Relaxed structures: Bi2S3

Biaxial strain was applied to Bi2S3 in the (100) plane. Positive strain is tensile. The atoms and the rest of the lattice relaxed, so that the only stress is the imposed one.

Bi2S3 (Pnma), -1.5% biaxial strain in the (100) plane, relaxed in r2SCAN+D3(BJ) (VASP):
{"group": "Pnma", "cell": {"a": 11.521, "b": 3.922, "c": 10.903}, "sites": [["Bi", "4c", 0.0145, 0.25, 0.1741], ["Bi", "4c", 0.1617, 0.75, 0.468], ["S", "4c", 0.0464, 0.25, 0.6298], ["S", "4c", 0.1239, 0.75, 0.0541], ["S", "4c", 0.2147, 0.25, 0.3043]]}

Bi2S3 (Pnma), -1.5% biaxial strain in the (100) plane, relaxed in rev-vdW-DF2 (VASP):
{"group": "Pnma", "cell": {"a": 11.452, "b": 3.942, "c": 10.89}, "sites": [["Bi", "4c", 0.0088, 0.25, 0.1746], ["Bi", "4c", 0.1656, 0.75, 0.4678], ["S", "4c", 0.0475, 0.25, 0.6303], ["S", "4c", 0.1247, 0.75, 0.0544], ["S", "4c", 0.2176, 0.25, 0.3019]]}

Bi2S3 (Pnma), +1.5% biaxial strain in the (100) plane, relaxed in r2SCAN+D3(BJ) (VASP):
{"group": "Pnma", "cell": {"a": 11.204, "b": 4.041, "c": 11.235}, "sites": [["Bi", "4c", 0.0134, 0.25, 0.1748], ["Bi", "4c", 0.1596, 0.75, 0.4667], ["S", "4c", 0.0519, 0.25, 0.6272], ["S", "4c", 0.1193, 0.75, 0.0601], ["S", "4c", 0.2136, 0.25, 0.3092]]}

Bi2S3 (Pnma), +1.5% biaxial strain in the (100) plane, relaxed in rev-vdW-DF2 (VASP):
{"group": "Pnma", "cell": {"a": 11.133, "b": 4.062, "c": 11.221}, "sites": [["Bi", "4c", 0.0072, 0.25, 0.1742], ["Bi", "4c", 0.1628, 0.75, 0.4668], ["S", "4c", 0.053, 0.25, 0.6287], ["S", "4c", 0.1201, 0.75, 0.0596], ["S", "4c", 0.2164, 0.25, 0.3075]]}

Bi2S3 (Pnma), +3% biaxial strain in the (100) plane, relaxed in r2SCAN+D3(BJ) (VASP):
{"group": "Pnma", "cell": {"a": 11.059, "b": 4.101, "c": 11.401}, "sites": [["Bi", "4c", 0.0133, 0.25, 0.1755], ["Bi", "4c", 0.1589, 0.75, 0.4665], ["S", "4c", 0.0546, 0.25, 0.6252], ["S", "4c", 0.1165, 0.75, 0.0631], ["S", "4c", 0.213, 0.25, 0.3118]]}

Bi2S3 (Pnma), +3% biaxial strain in the (100) plane, relaxed in rev-vdW-DF2 (VASP):
{"group": "Pnma", "cell": {"a": 10.985, "b": 4.122, "c": 11.387}, "sites": [["Bi", "4c", 0.0067, 0.25, 0.1743], ["Bi", "4c", 0.1619, 0.75, 0.4667], ["S", "4c", 0.0556, 0.25, 0.6272], ["S", "4c", 0.1172, 0.75, 0.0619], ["S", "4c", 0.2158, 0.25, 0.3104]]}

Bi2S3 (Pnma), +3% biaxial strain in the (100) plane, other dimensions held, relaxed in r2SCAN+D3(BJ) (VASP):
{"group": "Pnma", "cell": {"a": 11.353, "b": 4.101, "c": 11.401}, "sites": [["Bi", "4c", 0.0176, 0.25, 0.175], ["Bi", "4c", 0.1554, 0.75, 0.4661], ["S", "4c", 0.0525, 0.25, 0.6255], ["S", "4c", 0.1175, 0.75, 0.0618], ["S", "4c", 0.2103, 0.25, 0.312]]}

Bi2S3 (Pnma), +3% biaxial strain in the (100) plane, other dimensions held, relaxed in rev-vdW-DF2 (VASP):
{"group": "Pnma", "cell": {"a": 11.285, "b": 4.122, "c": 11.387}, "sites": [["Bi", "4c", 0.0124, 0.25, 0.1744], ["Bi", "4c", 0.1583, 0.75, 0.4662], ["S", "4c", 0.0534, 0.25, 0.6274], ["S", "4c", 0.1182, 0.75, 0.0606], ["S", "4c", 0.2133, 0.25, 0.3106]]}
